Relaxed structures: K2Na2OI2

Hydrostatic pressure was applied to K2Na2OI2. The atoms and the lattice relaxed at each pressure.

K2Na2OI2 (I4/mmm), unstable to distortion according to a learned potential, relaxed in PBEsol (VASP):
{"group": "I4/mmm", "cell": {"a": 5.235, "c": 15.509}, "sites": [["I", "4e", 0, 0, 0.3433], ["K", "4c", 0, 0.5, 0], ["Na", "4e", 0, 0, 0.1435], ["O", "2a", 0, 0, 0]]}

K2Na2OI2 (I4/mmm), at 1 GPa, relaxed in PBEsol (VASP):
{"group": "I4/mmm", "cell": {"a": 5.128, "c": 15.365}, "sites": [["I", "4e", 0, 0, 0.3425], ["K", "4c", 0, 0.5, 0], ["Na", "4e", 0, 0, 0.1444], ["O", "2a", 0, 0, 0]]}

K2Na2OI2 (I4/mmm), at 2 GPa, relaxed in PBEsol (VASP):
{"group": "I4/mmm", "cell": {"a": 5.044, "c": 15.241}, "sites": [["I", "4e", 0, 0, 0.342], ["K", "4c", 0, 0.5, 0], ["Na", "4e", 0, 0, 0.1451], ["O", "2a", 0, 0, 0]]}

K2Na2OI2 (I4/mmm), at 4 GPa, relaxed in PBEsol (VASP):
{"group": "I4/mmm", "cell": {"a": 4.918, "c": 15.03}, "sites": [["I", "4e", 0, 0, 0.3414], ["K", "4c", 0, 0.5, 0], ["Na", "4e", 0, 0, 0.1461], ["O", "2a", 0, 0, 0]]}
